Relaxed structures: TaNbGa6

Films of TaNbGa6 with (110) faces were cut to different thicknesses. Each has the bulk's composition, and bare surfaces. Indices refer to the conventional cell of the ordered crystal (Cmme). On the tetragonal axes of the simpler crystal in which Ta and Nb aren't told apart, (110) is of the type {112}. The in-plane lattice was held at the bulk's, and all atoms relaxed.

TaNbGa6 (Cmme), relaxed in PBE (GPAW):
{"group": "Cmme", "cell": {"a": 5.42, "b": 8.781, "c": 10.839}, "sites": [["Ga", "4a", 0.25, 0, 0], ["Ga", "4b", 0.25, 0, 0.5], ["Ga", "4g", 0, 0.25, 0.1257], ["Ga", "4g", 0, 0.25, 0.6242], ["Ga", "8l", 0.25, 0, 0.2501], ["Nb", "4g", 0, 0.25, 0.3753], ["Ta", "4g", 0, 0.25, 0.8747]]}

The (110) surface of TaNbGa6 (Cmme), 4.6 Å film, relaxed in PBE (GPAW):
16
Lattice="10.8389 0 0 0 5.1594 0 0 0 15.3031" pbc="T T F"
Ga 0.056 4.045 6.06
Ga 5.452 4.034 6.213
Ga 9.376 1.031 6.395
Ga 1.456 1.146 6.4
Ga 3.968 1.126 6.463
Ga 6.888 1.117 6.507
Nb 2.704 3.662 6.902
Ta 8.256 3.576 7.02
Ta 10.712 2.477 8.283
Nb 5.425 2.391 8.402
Ga 1.241 4.936 8.796
Ga 4.162 4.927 8.84
Ga 6.673 4.907 8.903
Ga 9.592 5.022 8.908
Ga 2.677 2.018 9.09
Ga 8.073 2.008 9.244

The (110) surface of TaNbGa6 (Cmme), 6.9 Å film, relaxed in PBE (GPAW):
24
Lattice="10.8389 0 0 0 5.1594 0 0 0 17.6061" pbc="T T F"
Ga 10.837 3.692 6.145
Ga 5.423 3.716 6.162
Ga 9.431 1.145 6.445
Ga 6.83 1.157 6.446
Ga 1.399 1.135 6.471
Ga 4.017 1.145 6.473
Nb 2.705 3.67 6.586
Ta 8.136 3.686 6.6
Ga 2.716 2.315 8.803
Nb 5.419 2.315 8.803
Ga 8.12 2.315 8.803
Ta 10.836 2.315 8.803
Ga 1.338 4.895 8.803
Ga 4.077 4.895 8.803
Ga 6.753 4.895 8.803
Ga 9.509 4.895 8.803
Ta 8.136 0.944 11.006
Nb 2.705 0.961 11.02
Ga 1.399 3.496 11.135
Ga 4.017 3.486 11.133
Ga 6.83 3.474 11.16
Ga 9.431 3.486 11.162
Ga 5.423 0.915 11.444
Ga 10.837 0.938 11.461

The (110) surface of TaNbGa6 (Cmme), 9.2 Å film, relaxed in PBE (GPAW):
32
Lattice="10.8389 0 0 0 5.1594 0 0 0 19.9092" pbc="T T F"
Ga 10.835 3.74 6.118
Ga 5.428 3.766 6.157
Ga 1.407 1.131 6.449
Ga 6.841 1.147 6.442
Ga 9.425 1.133 6.436
Ga 4.008 1.14 6.455
Nb 2.703 3.662 6.635
Ta 8.141 3.668 6.668
Ta -0.001 2.316 8.712
Nb 5.419 2.297 8.735
Ga 2.718 2.217 8.84
Ga 4.078 4.848 8.773
Ga 6.756 4.842 8.784
Ga 1.338 4.858 8.766
Ga 9.507 4.857 8.78
Ga 8.12 2.188 8.851
Ga 0.009 1.021 11.058
Ga 5.411 0.992 11.069
Ga 1.373 3.526 11.125
Ga 4.051 3.521 11.136
Ga 6.791 3.51 11.143
Ga 9.461 3.511 11.129
Nb 2.711 0.912 11.174
Ta 8.13 0.892 11.197
Ta 10.827 4.7 13.241
Nb 5.426 4.706 13.274
Ga 1.288 2.061 13.467
Ga 4.121 2.069 13.454
Ga 6.722 2.078 13.46
Ga 9.544 2.076 13.474
Ga 2.702 4.603 13.752
Ga 8.133 4.628 13.791

The (110) surface of TaNbGa6 (Cmme), 11.5 Å film, relaxed in PBE (GPAW):
40
Lattice="10.8389 0 0 0 5.1594 0 0 0 22.2122" pbc="T T F"
Ga 5.423 3.685 6.134
Ga 10.836 3.659 6.115
Ga 1.397 1.12 6.426
Ga 4.016 1.124 6.428
Ga 6.83 1.135 6.406
Ga 9.435 1.128 6.405
Nb 2.705 3.653 6.604
Ta 8.135 3.665 6.619
Ga 2.717 2.197 8.775
Ga 8.121 2.183 8.771
Ta -0.001 2.289 8.792
Nb 5.419 2.282 8.796
Ga 1.34 4.841 8.755
Ga 4.076 4.836 8.758
Ga 6.759 4.835 8.76
Ga 9.503 4.841 8.758
Ga 0.01 0.893 11.106
Nb 2.71 0.893 11.106
Ga 5.41 0.893 11.106
Ta 8.129 0.893 11.106
Ga 1.37 3.473 11.106
Ga 4.052 3.473 11.106
Ga 6.785 3.473 11.106
Ga 9.47 3.473 11.106
Ta -0.001 4.657 13.421
Ga 2.717 4.75 13.438
Nb 5.419 4.664 13.416
Ga 8.121 4.764 13.441
Ga 1.34 2.105 13.457
Ga 4.076 2.11 13.455
Ga 6.759 2.111 13.452
Ga 9.503 2.105 13.454
Nb 2.705 3.293 15.608
Ta 8.135 3.281 15.593
Ga 1.397 0.666 15.786
Ga 4.016 0.663 15.784
Ga 6.83 0.652 15.806
Ga 9.435 0.658 15.807
Ga 5.423 3.261 16.078
Ga 10.836 3.287 16.097
